Sc2CuAg3Al6 (P-6m2)

This crystal was built from ScCu2Al3 (P6/mmm) by replacing 75% of the Cu by Ag in an ordered pattern.

We optimised the atoms and lattice with plane-wave r2SCAN in VASP, keeping the symmetry. For comparison we relaxed it with the machine-learned potential PET-OMAD-S.

Computing times, on virtual CPUs of a shared AMD EPYC server
Method | k-points | One run
r2SCAN (VASP) | 7×7×4 | not given
r2SCAN (GPAW) | 7×7×4 | 6.2 min on 8 CPUs
OFR2 (VASP) | 7×7×4 | not given
PET-OMAD-S | n/a | under 1 s on 1 CPU
One run is the wall time to compute the 12-atom cell from scratch, at fixed geometry with those k-points, plus any analysis of its bands, orbitals and charges, which differs between methods.

A machine-learned potential finds that this structure, once disturbed, distorts and gains at least 73 meV per atom. The density of states is a broadened average over interpolated bands, and can be 20% or more from the value at the Fermi level itself. The k-mesh alone can make changes of about 3% in the density of states, so its trend here is hardly resolved.

Property | r2SCAN | PET-OMAD-S
Formation energy (eV/atom) | −0.262 | −0.261
Volume per atom (Å³) | 17.29 | 17.07
Bulk modulus (GPa) | n/a | 98
Density of states within 0.4 eV of E_F (states/eV per atom) | 0.29 | n/a

It has no band gap in r2SCAN.

At 0 K, PET-OMAD-S finds no imaginary vibration in a supercell of 48 atoms.

The crystal is hexagonal (P-6m2). Its primitive cell in POSCAR format:
Sc2CuAg3Al6
1.0
5.3159 0 0
-2.658 4.6037 0
0 0 8.4762
Al Sc Ag Cu
6 2 3 1
Direct
0.5019 0.0039 0.2569
0.5019 0.0039 0.7431
0.5019 0.4981 0.2569
0.5019 0.4981 0.7431
0.9961 0.4981 0.2569
0.9961 0.4981 0.7431
0 0 0
0 0 0.5
0.3333 0.6667 0
0.3333 0.6667 0.5
0.6667 0.3333 0
0.6667 0.3333 0.5